Trigonal Mg5HgSe2Te4 from first principles

Mg5HgSe2Te4 was derived from Cd5HgSe2Te4 (P3m1; itself made from CdTe by substitution) by replacing Cd by Mg.

Method
We optimised the atoms and lattice with plane-wave PBE in VASP, keeping the symmetry. We then ran the hybrid HSE06 (VASP) on the result. For comparison we relaxed it with the machine-learned potential PET-MAD-S 1.6.

Computing times, on virtual CPUs of a shared server
Method | k-points | One run
PBE (VASP) | 7×7×1 | not given
MS2 (GPAW) | 7×7×1 | 3.4 min on 4 CPUs
HSE06 (VASP) | 4×4×1 | not given
PET-MAD-S 1.6 | n/a | under 1 s on 1 CPU
One run is the wall time to compute the 12-atom cell from scratch, at fixed geometry with those k-points, plus any analysis of its bands, orbitals and charges, which differs between methods.

Spin-orbit coupling is left out of the properties listed below, though the crystal holds Hg and Te.

Properties
Property | Method and value
Band gap (eV) | PBE gives 0.65, HSE06 gives 1.35
Formation energy (eV/atom) | PBE gives −0.856, PET-MAD-S 1.6 gives −1.042
Volume per atom (Å³) | PBE gives 32.20, PET-MAD-S 1.6 gives 31.47
Bulk modulus (GPa) | PBE gives 37, PET-MAD-S 1.6 gives 39
Harmonic-mean electron mass (m_e) | PBE gives 0.110
Harmonic-mean hole mass (m_e) | PBE gives 0.25

In PBE the gap is direct; the valence edge is mainly Te p. Local-orbital PBE+D4 in the program CP2K has no result, as it failed a test of convergence.

Stability
At 0 K, PBE finds no imaginary vibration at the zone centre.

Structure
The crystal is trigonal (P3m1). Its primitive cell in fractional coordinates:
a, b, c = 4.512, 4.512, 21.915 Å; α, β, γ = 90°, 90°, 120°
Se 0 0 0.7123
Se 0 0 0.035
Mg 0.3333 0.6667 0.005
Mg 0 0 0.8306
Mg 0.3333 0.6667 0.6827
Mg 0.3333 0.6667 0.328
Mg 0 0 0.1533
Te 0.3333 0.6667 0.876
Te 0.3333 0.6667 0.5532
Te 0 0 0.3721
Te 0.3333 0.6667 0.1989
Hg 0 0 0.5028